Relaxed structures: Pb6Se5Te

In Pb6Se5Te, every Pb atom was replaced by Cd or Sn. Each began in the structure of Pb6Se5Te, and the atoms and the lattice relaxed within its symmetry.

Pb6Se5Te (P-3m1), relaxed in PBEsol (VASP):
{"group": "P-3m1", "cell": {"a": 4.355, "c": 21.354}, "sites": [["Pb", "2c", 0, 0, 0.2449], ["Pb", "2d", "1/3", "2/3", 0.4078], ["Pb", "2d", "1/3", "2/3", 0.9184], ["Se", "1a", 0, 0, 0], ["Se", "2d", "1/3", "2/3", 0.1635], ["Se", "2d", "1/3", "2/3", 0.6732], ["Te", "1b", 0, 0, 0.5]]}

Pb6Se5Te (P-3m1), relaxed in MS2 (VASP):
{"group": "P-3m1", "cell": {"a": 4.364, "c": 21.395}, "sites": [["Pb", "2c", 0, 0, 0.2452], ["Pb", "2d", "1/3", "2/3", 0.4081], ["Pb", "2d", "1/3", "2/3", 0.9183], ["Se", "1a", 0, 0, 0], ["Se", "2d", "1/3", "2/3", 0.1637], ["Se", "2d", "1/3", "2/3", 0.673], ["Te", "1b", 0, 0, 0.5]]}

Cd6Se5Te (P-3m1), unstable to distortion according to a learned potential, relaxed in PBEsol (VASP):
{"group": "P-3m1", "cell": {"a": 4.011, "c": 19.925}, "sites": [["Cd", "2c", 0, 0, 0.2422], ["Cd", "2d", "1/3", "2/3", 0.4046], ["Cd", "2d", "1/3", "2/3", 0.9193], ["Se", "1a", 0, 0, 0], ["Se", "2d", "1/3", "2/3", 0.163], ["Se", "2d", "1/3", "2/3", 0.674], ["Te", "1b", 0, 0, 0.5]]}

Sn6Se5Te (P-3m1), relaxed in PBEsol (VASP):
{"group": "P-3m1", "cell": {"a": 4.239, "c": 20.793}, "sites": [["Se", "1a", 0, 0, 0], ["Se", "2d", "1/3", "2/3", 0.1634], ["Se", "2d", "1/3", "2/3", 0.6738], ["Sn", "2c", 0, 0, 0.2449], ["Sn", "2d", "1/3", "2/3", 0.4076], ["Sn", "2d", "1/3", "2/3", 0.9183], ["Te", "1b", 0, 0, 0.5]]}

Sn6Se5Te (P-3m1), relaxed in MS2 (VASP):
{"group": "P-3m1", "cell": {"a": 4.247, "c": 20.814}, "sites": [["Se", "1a", 0, 0, 0], ["Se", "2d", "1/3", "2/3", 0.1636], ["Se", "2d", "1/3", "2/3", 0.6734], ["Sn", "2c", 0, 0, 0.2453], ["Sn", "2d", "1/3", "2/3", 0.4082], ["Sn", "2d", "1/3", "2/3", 0.9183], ["Te", "1b", 0, 0, 0.5]]}

Sn6Se5Te (P-3m1), held on the lattice of Pb6Se5Te, relaxed in r2SCAN (VASP):
{"group": "P-3m1", "cell": {"a": 4.411, "c": 21.613}, "sites": [["Se", "1a", 0, 0, 0], ["Se", "2d", "1/3", "2/3", 0.1636], ["Se", "2d", "1/3", "2/3", 0.6732], ["Sn", "2c", 0, 0, 0.245], ["Sn", "2d", "1/3", "2/3", 0.408], ["Sn", "2d", "1/3", "2/3", 0.9184], ["Te", "1b", 0, 0, 0.5]]}

Sn6Se5Te (P-3m1), held on the lattice of Pb6Se5Te, relaxed in PBEsol (VASP):
{"group": "P-3m1", "cell": {"a": 4.355, "c": 21.355}, "sites": [["Se", "1a", 0, 0, 0], ["Se", "2d", "1/3", "2/3", 0.1634], ["Se", "2d", "1/3", "2/3", 0.6735], ["Sn", "2c", 0, 0, 0.245], ["Sn", "2d", "1/3", "2/3", 0.4078], ["Sn", "2d", "1/3", "2/3", 0.9184], ["Te", "1b", 0, 0, 0.5]]}
